Relaxed structures: CuO2

In CuO2, every O atom was replaced by N or S. Each began in the structure of CuO2, and the atoms and the lattice relaxed within its symmetry.

CuO2 (R-3m), relaxed in LDA (Quantum ESPRESSO):
{"group": "R-3m", "cell": {"a": 2.88, "c": 11.656}, "sites": [["Cu", "3a", 0, 0, 0], ["O", "6c", 0, 0, 0.2541]]}

CuO2 (R-3m), relaxed in r2SCAN+rVV10 (VASP):
{"group": "R-3m", "cell": {"a": 2.902, "c": 11.898}, "sites": [["Cu", "3a", 0, 0, 0], ["O", "6c", 0, 0, 0.2546]]}

CuN2 (R-3m), unstable to distortion according to a learned potential, relaxed in r2SCAN+D3(BJ) (VASP):
{"group": "R-3m", "cell": {"a": 3.349, "c": 8.206}, "sites": [["Cu", "3a", 0, 0, 0], ["N", "6c", 0, 0, 0.2501]]}

CuN2 (started in R-3m), unstable to distortion according to a learned potential, relaxed in rev-vdW-DF2 (VASP):
{"group": "Fm-3m", "cell": {"a": 4.773}, "sites": [["Cu", "4a", 0, 0, 0], ["N", "8c", 0.25, 0.25, 0.25]]}

CuN2 (started in R-3m), unstable to distortion according to a learned potential, relaxed in LDA (Quantum ESPRESSO):
{"group": "Fm-3m", "cell": {"a": 4.688}, "sites": [["Cu", "4a", 0, 0, 0], ["N", "8c", 0.25, 0.25, 0.25]]}

CuN2 (R-3m), unstable to distortion according to a learned potential, relaxed in r2SCAN+rVV10 (VASP):
{"group": "R-3m", "cell": {"a": 3.355, "c": 8.201}, "sites": [["Cu", "3a", 0, 0, 0], ["N", "6c", 0, 0, 0.2501]]}

CuS2 (R-3m), unstable to distortion according to a learned potential, relaxed in r2SCAN+D3(BJ) (VASP):
{"group": "R-3m", "cell": {"a": 3.38, "c": 14.536}, "sites": [["Cu", "3a", 0, 0, 0], ["S", "6c", 0, 0, 0.2465]]}

CuS2 (R-3m), unstable to distortion according to a learned potential, relaxed in rev-vdW-DF2 (VASP):
{"group": "R-3m", "cell": {"a": 3.4, "c": 14.487}, "sites": [["Cu", "3a", 0, 0, 0], ["S", "6c", 0, 0, 0.2447]]}

CuS2 (R-3m), unstable to distortion according to a learned potential, relaxed in LDA (Quantum ESPRESSO):
{"group": "R-3m", "cell": {"a": 3.326, "c": 14.106}, "sites": [["Cu", "3a", 0, 0, 0], ["S", "6c", 0, 0, 0.2433]]}

CuS2 (R-3m), unstable to distortion according to a learned potential, relaxed in r2SCAN+rVV10 (VASP):
{"group": "R-3m", "cell": {"a": 3.388, "c": 14.623}, "sites": [["Cu", "3a", 0, 0, 0], ["S", "6c", 0, 0, 0.247]]}

CuN2 (R-3m), held on the lattice of CuO2, relaxed in r2SCAN+D3(BJ) (VASP):
{"group": "R-3m", "cell": {"a": 2.903, "c": 11.927}, "sites": [["Cu", "3a", 0, 0, 0], ["N", "6c", 0, 0, 0.2583]]}

CuN2 (R-3m), held on the lattice of CuO2, relaxed in rev-vdW-DF2 (VASP):
{"group": "R-3m", "cell": {"a": 2.937, "c": 11.984}, "sites": [["Cu", "3a", 0, 0, 0], ["N", "6c", 0, 0, 0.2584]]}

CuN2 (R-3m), held on the lattice of CuO2, relaxed in LDA (Quantum ESPRESSO):
{"group": "R-3m", "cell": {"a": 2.88, "c": 11.651}, "sites": [["Cu", "3a", 0, 0, 0], ["N", "6c", 0, 0, 0.2572]]}

CuN2 (R-3m), held on the lattice of CuO2, relaxed in r2SCAN+rVV10 (VASP):
{"group": "R-3m", "cell": {"a": 2.901, "c": 11.901}, "sites": [["Cu", "3a", 0, 0, 0], ["N", "6c", 0, 0, 0.2578]]}
